Monoclinic Sr4SnGeO8 from first principles

Sr4SnGeO8 was modelled from Sr2SnO4 (Cmce) by replacing 50% of the Sn by Ti in an ordered pattern, then replacing Ti by Ge.

PBEsol: plane-wave DFT, gave the structure
HSE06: hybrid DFT, at the PBEsol geometry
SevenNet-0: machine-learned potential, relaxed for itself
r2SCAN: meta-GGA DFT, relaxed for itself

Computing times, on virtual CPUs of a shared AMD EPYC server
Method | k-points | One run
PBEsol | 5×5×5 | 56 s on 1 CPU
r2SCAN | 5×5×5 | 34 s on 1 CPU
RS-DDH | 3×3×3 | 66 s on 1 CPU
HSE06 | 3×3×3 | 60 s on 1 CPU
SevenNet-0 | n/a | under 1 s on 1 CPU
One run is the wall time to compute the 14-atom cell from scratch, at fixed geometry with those k-points, plus any analysis of its bands, orbitals and charges, which differs between methods. One run of RS-DDH leaves out the run for its permittivity. Semilocal runs correct the energies, forces and stresses of HSE06 for a coarse k-mesh, and a single run's time leaves them out.

The relaxed crystal lies within 0.1 Å of the higher symmetry Cmmm. In a test of crystals so near a higher symmetry, about one in twenty had stopped over 1 meV per atom short of its minimum. The HSE06 k-mesh is coarse, which can put its gap about 0.05 eV off.

The crystal is monoclinic (C2/m). Its primitive cell in POSCAR format:
Sr4SnGeO8
1.0
2.7834 -6.21 0
2.7834 6.21 0
0 0.0001 5.5635
O Sr Ge Sn
8 4 1 1
Direct
0.2594 0.258 0.7404
0.7406 0.742 0.2596
0.258 0.2594 0.2596
0.742 0.7406 0.7404
0.3447 0.6553 0.5019
0.6553 0.3447 0.4981
0.1645 0.8355 0.002
0.8355 0.1645 0.998
0.3564 0.6436 0.9993
0.6436 0.3564 0.0007
0.1472 0.8528 0.4995
0.8528 0.1472 0.5005
0.5 0.5 0.5
0 0 0

Sn has 6 O at 2.04 Å; Ge has 6 O at 1.90 to 1.93 Å.

Property | PBEsol | HSE06 | SevenNet-0 | r2SCAN
Band gap (eV) | 2.83 | 4.55 | n/a | 3.53
Formation energy (eV/atom) | −2.505 | n/a | −2.434 | −2.656
Volume per atom (Å³) | 13.74 | n/a | 14.36 | 13.84
Mean static permittivity | 19.3 | n/a | n/a | 16.5
Bulk modulus (GPa) | 126 | n/a | 107 | 130
Harmonic-mean electron mass (m_e) | 0.373 | 0.375 | n/a | 0.384
Long-wavelength refractive index | 2.01 | n/a | n/a | 1.92

In PBEsol the gap is nearly direct; the valence edge is mainly O p; the conduction edge is mainly O s, Sr s and O p.

At 0 K, PBEsol finds no imaginary vibration at the zone centre.